Relaxed structures: YTaO4

The amount of N in YTaO4 was varied, by putting it in place of one O atom (3-fold site) in cells of 48, 24 and 12 atoms. In each cell the atoms and the lattice relaxed.

N substituting for O (3-fold site) in YTaO4 (P2/c), 3.12% N, spin-polarized, relaxed in PBE:
48
Lattice="4.7741 5.1121 -5.5368 -4.7625 -5.1454 -5.5575 -5.9121 5.1256 5.5685" pbc="T T T"
O -0.182 -0.143 -10.698
O -0.804 -0.001 -7.804
O -2.648 2.534 -7.832
Y 0.951 1.282 -7.014
Ta -1.434 -1.306 -6.616
Ta -2.005 3.813 -6.611
Ta 3.333 3.826 -6.607
O -2.9 -0.143 -5.916
O -0.556 2.651 -5.893
O -2.643 -2.492 -5.181
O -5.559 -0.141 -5.162
O -0.227 -0.123 -5.162
O -3.213 2.601 -5.192
O 2.115 2.655 -5.171
O -0.786 5.011 -5.169
Ta -4.092 -1.298 -4.476
Ta -4.66 3.773 -4.481
Ta 0.665 3.838 -4.469
Y -1.705 1.266 -4.049
Y -2.257 6.397 -4.034
Y 3.06 6.388 -4.037
O -4.752 -2.586 -3.269
O -3.439 -0.015 -3.265
O -5.322 2.494 -3.269
O 0.01 2.558 -3.254
O 1.314 5.12 -3.254
N -4.001 5.092 -3.2
O -6.11 -0.022 -2.28
O -0.774 0.013 -2.261
O -7.988 2.54 -2.268
O -2.677 2.58 -2.287
O -1.344 5.117 -2.258
O -3.242 7.713 -2.267
Y -4.392 1.265 -1.484
Y 0.956 1.283 -1.485
Y 0.389 6.399 -1.472
Ta -2.003 3.832 -1.047
O -8.242 -0.141 -0.39
O -2.886 -0.098 -0.36
O -5.868 2.663 -0.368
O -0.55 2.655 -0.365
O -3.457 5.018 -0.352
O -1.147 7.753 -0.363
O -3.21 2.662 0.38
Ta -4.668 3.839 1.08
Y -2.296 6.394 1.505
O -5.321 2.565 2.299
O -4.023 5.125 2.292

N substituting for O (3-fold site) in YTaO4 (P2/c), 6.25% N, spin-polarized, relaxed in PBE:
24
Lattice="4.7834 5.1449 0.022 0.5478 -5.0898 5.5258 0.5711 -5.1592 -5.5922" pbc="T T T"
O 5.151 -0.12 -5.175
N 2.469 -5.151 -3.26
O 3.258 -2.524 -2.322
O 4.54 0.046 -2.265
Y 1.524 -3.824 -1.506
Ta 3.9 -1.268 -1.087
O 3.013 -5.222 -0.407
O 5.369 -2.438 -0.404
O 2.424 -0.111 -0.396
O 4.763 2.669 -0.376
O 3.237 -7.587 0.307
O 2.693 -2.477 0.329
O 5.113 -0.092 0.375
Ta 1.795 -6.391 1.028
Ta 1.244 -1.299 1.042
Y 4.197 -3.828 1.462
Y 3.644 1.313 1.495
O 1.128 -7.673 2.235
O 2.445 -5.098 2.232
O 0.584 -2.583 2.254
O 3.205 -2.487 3.223
O 4.564 0.041 3.284
Y 1.497 -3.809 4.042
Ta 3.877 -1.25 4.469

N substituting for O (3-fold site) in YTaO4 (P2/c), 12.5% N, spin-polarized, relaxed in PBE:
12
Lattice="0.5308 -5.1391 -0.0737 -5.352 -0.0511 0.0388 0.0405 -0.0751 -5.5571" pbc="T T T"
O -2.657 -2.613 -5.249
O -0.13 -0.18 -5.156
Ta -4.06 -1.416 -4.462
Y -1.118 -3.938 -4.13
O -4.777 -2.705 -3.287
N -3.415 -0.09 -3.182
O -2.157 -2.516 -2.37
O -0.245 -5.14 -2.316
Y -3.848 -3.892 -1.49
Ta -1.47 -1.319 -1.1
O -0.043 -2.485 -0.423
O -2.877 -0.136 -0.332
